Relaxed structures: MgCu2SnSe4

Films of MgCu2SnSe4 were cut with (010) or (110) faces. Each has the bulk's composition, and bare surfaces. Indices refer to the conventional cell of the ordered crystal (Pmn21). The in-plane lattice was held at the bulk's, and all atoms relaxed.

MgCu2SnSe4 (Pmn21), relaxed in PBEsol:
{"group": "Pmn2_1", "cell": {"a": 8.127, "b": 6.982, "c": 6.661}, "sites": [["Cu", "4b", 0.25, 0.1702, 0.4998], ["Mg", "2a", 0, 0.6654, 0.5034], ["Se", "2a", 0, 0.3114, 0.6145], ["Se", "2a", 0, 0.6846, 0.1149], ["Se", "4b", 0.2498, 0.8536, 0.6419], ["Sn", "2a", 0, 0.3308, 0.003]]}

MgCu2SnSe4 (Pmn21), relaxed in r2SCAN+rVV10:
{"group": "Pmn2_1", "cell": {"a": 8.132, "b": 6.988, "c": 6.676}, "sites": [["Cu", "4b", 0.25, 0.8294, 0.9991], ["Mg", "2a", 0, 0.6657, 0.5037], ["Se", "2a", 0, 0.3146, 0.6172], ["Se", "2a", 0, 0.6809, 0.1176], ["Se", "4b", 0.2499, 0.1488, 0.1399], ["Sn", "2a", 0, 0.3306, 0.0027]]}

The (010) surface of MgCu2SnSe4 (Pmn21), 14.0 Å film, relaxed in r2SCAN:
32
Lattice="6.7026 0 0 0 8.1719 0 0 0 24.6539" pbc="T T F"
Se 0.642 0 6.376
Sn 3.276 4.086 6.355
Se 0.721 4.086 6.792
Mg 2.944 0 7.277
Cu 0.094 1.961 7.546
Cu 0.094 6.211 7.546
Se 4.331 2.091 7.762
Se 4.331 6.081 7.762
Se 1.002 2.021 9.852
Se 1.002 6.151 9.852
Cu 3.419 2.027 9.973
Cu 3.419 6.145 9.973
Se 4.176 4.086 11.04
Sn 0.071 0 11.148
Se 4.18 0 11.068
Mg 0.067 4.086 11.103
Sn 3.422 4.086 13.506
Se 0.825 0 13.614
Mg 3.418 0 13.551
Se 0.829 4.086 13.586
Cu 0.068 2.059 14.681
Cu 0.068 6.113 14.681
Se 4.353 2.065 14.802
Se 4.353 6.106 14.802
Se 0.98 1.995 16.892
Se 0.98 6.177 16.892
Cu 3.445 2.125 17.107
Cu 3.445 6.047 17.107
Mg 6.295 4.086 17.377
Se 4.073 0 17.862
Sn 6.628 0 18.299
Se 3.994 4.086 18.277

The (010) surface of MgCu2SnSe4 (Pmn21), 14.0 Å film, relaxed in PBEsol:
32
Lattice="6.6608 0 0 0 8.1272 0 0 0 24.6539" pbc="T T F"
Se 0.615 0 6.386
Sn 3.257 4.064 6.427
Se 0.705 4.064 6.86
Mg 2.842 0 7.468
Cu 0.097 1.933 7.586
Cu 0.097 6.194 7.586
Se 4.333 2.069 7.804
Se 4.333 6.058 7.804
Se 1.02 2.003 9.839
Se 1.02 6.124 9.839
Cu 3.41 2.008 9.99
Cu 3.41 6.119 9.99
Se 4.138 4.064 11.01
Se 4.136 0 11.072
Mg 0.069 4.064 11.089
Sn 0.077 0 11.167
Sn 3.407 4.064 13.487
Se 0.808 0 13.644
Mg 3.399 0 13.565
Se 0.806 4.064 13.582
Cu 0.08 2.056 14.664
Cu 0.08 6.071 14.664
Se 4.35 2.06 14.815
Se 4.35 6.067 14.815
Se 1.003 1.995 16.85
Se 1.003 6.132 16.85
Cu 3.427 2.13 17.068
Cu 3.427 5.997 17.068
Mg 6.173 4.064 17.186
Se 4.036 0 17.794
Sn 6.587 0 18.226
Se 3.946 4.064 18.268

The (010) surface of MgCu2SnSe4 (Pmn21), 14.0 Å film, relaxed in r2SCAN+rVV10:
32
Lattice="6.6762 0 0 0 8.1318 0 0 0 24.6539" pbc="T T F"
Sn 3.3 4.066 6.326
Se 0.663 0 6.353
Se 0.741 4.066 6.801
Mg 2.944 0 7.297
Cu 0.085 1.936 7.561
Cu 0.085 6.195 7.561
Se 4.319 2.09 7.793
Se 4.319 6.042 7.793
Se 0.99 2.01 9.853
Se 0.99 6.122 9.853
Cu 3.394 2.017 9.99
Cu 3.394 6.115 9.99
Se 4.15 4.066 11.04
Se 4.15 0 11.078
Mg 0.057 4.066 11.1
Sn 0.06 0 11.154
Sn 3.398 4.066 13.5
Se 0.812 0 13.614
Mg 3.395 0 13.554
Se 0.812 4.066 13.575
Cu 0.056 2.049 14.664
Cu 0.056 6.083 14.664
Se 4.328 2.056 14.801
Se 4.328 6.076 14.801
Se 0.981 1.976 16.861
Se 0.981 6.156 16.861
Cu 3.423 2.13 17.093
Cu 3.423 6.002 17.093
Mg 6.282 4.066 17.357
Se 4.079 0 17.853
Sn 6.638 0 18.328
Se 4.001 4.066 18.301

The (110) surface of MgCu2SnSe4 (Pmn21), 10.6 Å film, relaxed in r2SCAN:
32
Lattice="10.7758 0 0 0 6.7026 0 0 0 22.8995" pbc="T T F"
Se 9.238 4.118 6.449
Se 6.762 0.985 7
Mg 8.941 6.479 7.269
Cu 7.367 3.208 7.554
Se 2.409 4.226 7.733
Sn 0.087 3.439 8.326
Se 0.149 0.84 8.39
Cu 2.208 6.37 8.547
Se 5.947 4.202 9.14
Sn 6.03 0.087 9.281
Cu 3.631 3.534 9.643
Se 3.698 1.062 9.683
Cu 9.968 0.031 10.457
Se 10.057 4.323 10.621
Mg 7.645 3.431 10.931
Se 7.739 0.841 11.064
Se 2.888 4.192 11.835
Mg 2.982 0.08 11.969
Se 0.57 0.972 12.279
Cu 0.658 3.382 12.442
Se 6.929 4.414 13.216
Cu 6.996 0.183 13.256
Sn 4.596 3.438 13.619
Se 4.679 0.851 13.759
Cu 8.418 3.019 14.353
Se 10.478 4.191 14.509
Sn 10.539 0.087 14.574
Se 8.217 0.875 15.167
Cu 3.259 6.559 15.346
Mg 1.686 3.127 15.63
Se 3.864 4.337 15.9
Se 1.388 0.766 16.45

The (110) surface of MgCu2SnSe4 (Pmn21), 10.6 Å film, relaxed in PBEsol:
32
Lattice="10.7142 0 0 0 6.6608 0 0 0 22.8995" pbc="T T F"
Se 9.17 4.086 6.502
Se 6.736 0.997 7.072
Mg 8.86 6.383 7.497
Cu 7.338 3.195 7.636
Se 2.409 4.202 7.712
Se 0.237 0.807 8.392
Sn 0.096 3.399 8.357
Cu 2.275 6.286 8.635
Se 5.864 4.173 9.151
Sn 5.976 0.101 9.341
Se 3.66 1.113 9.736
Cu 3.56 3.57 9.653
Cu 9.943 0.026 10.407
Se 10.03 4.309 10.652
Mg 7.612 3.411 10.897
Se 7.758 0.825 11.073
Se 2.808 4.155 11.827
Mg 2.953 0.08 12.003
Se 0.536 0.979 12.248
Cu 0.623 3.356 12.493
Cu 7.006 0.24 13.247
Se 6.906 4.443 13.163
Sn 4.59 3.431 13.559
Se 4.702 0.842 13.748
Cu 8.291 2.956 14.265
Sn 10.47 0.069 14.542
Se 10.329 4.138 14.507
Se 8.157 0.871 15.188
Cu 3.227 6.525 15.263
Mg 1.706 3.052 15.402
Se 3.83 4.327 15.828
Se 1.396 0.755 16.398

The (110) surface of MgCu2SnSe4 (Pmn21), 10.6 Å film, relaxed in r2SCAN+rVV10:
32
Lattice="10.7216 0 0 0 6.6762 0 0 0 22.8995" pbc="T T F"
Se 9.187 4.095 6.468
Se 6.706 0.983 7.022
Mg 8.881 6.448 7.299
Cu 7.325 3.197 7.585
Se 2.408 4.201 7.72
Sn 0.094 3.421 8.336
Se 0.162 0.829 8.385
Cu 2.214 6.327 8.569
Se 5.901 4.188 9.158
Sn 5.99 0.093 9.305
Se 3.667 1.073 9.705
Cu 3.59 3.537 9.657
Cu 9.932 0.028 10.443
Se 10.017 4.307 10.627
Mg 7.612 3.422 10.922
Se 7.72 0.843 11.061
Se 2.853 4.181 11.838
Mg 2.961 0.084 11.977
Se 0.556 0.969 12.273
Cu 0.641 3.366 12.456
Cu 6.983 0.199 13.243
Se 6.906 4.411 13.195
Sn 4.583 3.431 13.594
Se 4.672 0.85 13.742
Cu 8.36 2.989 14.33
Se 10.411 4.168 14.515
Sn 10.479 0.083 14.564
Se 8.165 0.863 15.179
Cu 3.248 6.535 15.315
Mg 1.692 3.109 15.6
Se 3.867 4.321 15.877
Se 1.386 0.757 16.432
